Relaxed structures: Ba2CuScO4

One point defect at a time was put into Ba2CuScO4: Cu vacancy; Sc interstitial. The perfect cell has 32 atoms. Its lattice was held, and the atoms relaxed.

Ba2CuScO4 (P4/mmm), relaxed in PBEsol (GPAW):
{"group": "P4/mmm", "cell": {"a": 4.11, "c": 7.94}, "sites": [["Ba", "2h", 0.5, 0.5, 0.2319], ["Cu", "1b", 0, 0, 0.5], ["O", "2f", 0, 0.5, 0], ["O", "2g", 0, 0, 0.2737], ["Sc", "1a", 0, 0, 0]]}

A neutral Cu vacancy in Ba2CuScO4 (P4/mmm), 32-atom cell, spin-polarized, relaxed in PBEsol (GPAW):
{"group": "I4/mmm", "cell": {"a": 8.22, "c": 15.88}, "sites": [["Ba", "16m", 0.2426, 0.2426, 0.1343], ["Cu", "2b", 0, 0, 0.5], ["Cu", "4c", 0, 0.5, 0], ["O", "4e", 0, 0, 0.1232], ["O", "4e", 0, 0, 0.3898], ["O", "8g", 0, 0.5, 0.1121], ["O", "16n", 0, 0.2518, 0.2544], ["Sc", "4d", 0, 0.5, 0.25], ["Sc", "4e", 0, 0, 0.2506]]}

A neutral Sc interstitial in Ba2CuScO4 (P4/mmm), 32-atom cell, spin-polarized, relaxed in PBEsol (GPAW):
{"group": "Immm", "cell": {"a": 8.22, "b": 8.22, "c": 15.88}, "sites": [["Ba", "8l", 0, 0.2181, 0.3584], ["Ba", "8l", 0, 0.2721, 0.1299], ["Cu", "4e", 0.145, 0, 0], ["Cu", "4f", 0.2429, 0, 0.5], ["O", "4i", 0, 0, 0.2277], ["O", "4j", 0, 0.5, 0.2495], ["O", "8k", 0.25, 0.25, 0.25], ["O", "8m", 0.1806, 0.5, 0.4034], ["O", "8m", 0.2484, 0, 0.3859], ["Sc", "2b", 0, 0.5, 0.5], ["Sc", "8m", 0.2416, 0.5, 0.27]]}
